Relaxed structures: AlBSb2

In AlBSb2, one Al atom in 7 was replaced by Ga, Hg or Pb. All runs used one cell of 28 atoms, in which the atoms and the lattice relaxed.

AlBSb2 (R3m), relaxed in rSCAN (VASP):
{"group": "R3m", "cell": {"a": 4.03, "c": 20.299}, "sites": [["Al", "3a", 0, 0, 0.9988], ["B", "3a", 0, 0, 0.4986], ["Sb", "3a", 0, 0, 0.3856], ["Sb", "3a", 0, 0, 0.867]]}

Ga substituting for Al in AlBSb2 (R3m), 1 in 7, relaxed in PBEsol (VASP):
{"group": "R3", "cell": {"a": 10.584, "c": 20.252}, "sites": [["Al", "9b", 0.0478, 0.81, 0.6647], ["Al", "9b", 0.1421, 0.4288, 0.9981], ["B", "3a", 0, 0, 0.4989], ["B", "9b", 0.0475, 0.8099, 0.165], ["B", "9b", 0.143, 0.4289, 0.4997], ["Ga", "3a", 0, 0, 0.9985], ["Sb", "3a", 0, 0, 0.3865], ["Sb", "3a", 0, 0, 0.868], ["Sb", "9b", 0.0473, 0.8093, 0.5329], ["Sb", "9b", 0.0477, 0.8098, 0.0523], ["Sb", "9b", 0.143, 0.4289, 0.8663], ["Sb", "9b", 0.1435, 0.429, 0.387]]}

Hg substituting for Al in AlBSb2 (R3m), 1 in 7, relaxed in PBEsol (VASP):
{"group": "R3", "cell": {"a": 10.513, "c": 20.591}, "sites": [["Al", "9b", 0.049, 0.8078, 0.6648], ["Al", "9b", 0.1455, 0.4267, 0.9975], ["B", "3a", 0, 0, 0.4998], ["B", "9b", 0.0483, 0.8091, 0.1672], ["B", "9b", 0.1426, 0.4281, 0.4966], ["Hg", "3a", 0, 0, 0.9891], ["Sb", "3a", 0, 0, 0.3882], ["Sb", "3a", 0, 0, 0.8607], ["Sb", "9b", 0.0479, 0.8086, 0.0574], ["Sb", "9b", 0.0492, 0.8099, 0.5342], ["Sb", "9b", 0.1411, 0.4261, 0.3859], ["Sb", "9b", 0.1429, 0.4272, 0.8671]]}

Pb substituting for Al in AlBSb2 (R3m), 1 in 7, relaxed in PBEsol (VASP):
{"group": "R3", "cell": {"a": 10.614, "c": 20.561}, "sites": [["Al", "9b", 0.0456, 0.2349, 0.6697], ["Al", "9b", 0.144, 0.7129, 0.002], ["B", "3a", 0, 0, 0.5001], ["B", "9b", 0.0481, 0.2411, 0.1696], ["B", "9b", 0.1423, 0.7148, 0.4987], ["Pb", "3a", 0, 0, 0.0053], ["Sb", "3a", 0, 0, 0.1456], ["Sb", "3a", 0, 0, 0.612], ["Sb", "9b", 0.0462, 0.2395, 0.2809], ["Sb", "9b", 0.0483, 0.2384, 0.8], ["Sb", "9b", 0.1299, 0.7186, 0.6089], ["Sb", "9b", 0.1438, 0.7154, 0.1325]]}

Pb substituting for Al in AlBSb2 (R3m), 1 in 7, relaxed in rSCAN (VASP):
{"group": "R3", "cell": {"a": 10.709, "c": 20.556}, "sites": [["Al", "9b", 0.0464, 0.2354, 0.6688], ["Al", "9b", 0.1439, 0.7131, 0.0012], ["B", "3a", 0, 0, 0.5004], ["B", "9b", 0.0482, 0.2411, 0.17], ["B", "9b", 0.1421, 0.7146, 0.4988], ["Pb", "3a", 0, 0, 0.0053], ["Sb", "3a", 0, 0, 0.1461], ["Sb", "3a", 0, 0, 0.6131], ["Sb", "9b", 0.0464, 0.2397, 0.2819], ["Sb", "9b", 0.0484, 0.2385, 0.7994], ["Sb", "9b", 0.1303, 0.718, 0.6096], ["Sb", "9b", 0.1438, 0.7154, 0.132]]}
